Relaxed structures: Ni2GeSi

The outermost plane of Ge on both faces of a (100) film of Ni2GeSi was replaced by Ti, V or Pt. The film has 16 atoms in its cell. They relaxed, at the in-plane lattice that an earlier step gave it.

A (100) film of Ni2GeSi, about 9 Å thick, with Pt for the outermost Ge, relaxed in PBEsol (Quantum ESPRESSO):
16
Lattice="4.5268 0 0 0 4.6014 0 0 0 21.0543" pbc="T T F"
Pt 1.535 1.61 6.687
Si 2.431 3.937 6.798
Ni 0.117 3.754 7.334
Ni 3.778 1.423 7.8
Si 1.109 0.605 8.85
Ni 1.924 2.959 8.982
Ge 4.12 2.837 9.642
Ni 3.092 0.546 10.029
Ni 0.828 4.267 11.026
Ge 1.857 1.976 11.413
Ni 4.187 1.854 12.072
Si 3.373 4.208 12.204
Ni 1.515 3.39 13.254
Ni 2.381 1.059 13.72
Si 0.168 0.876 14.256
Pt 3.799 3.203 14.367
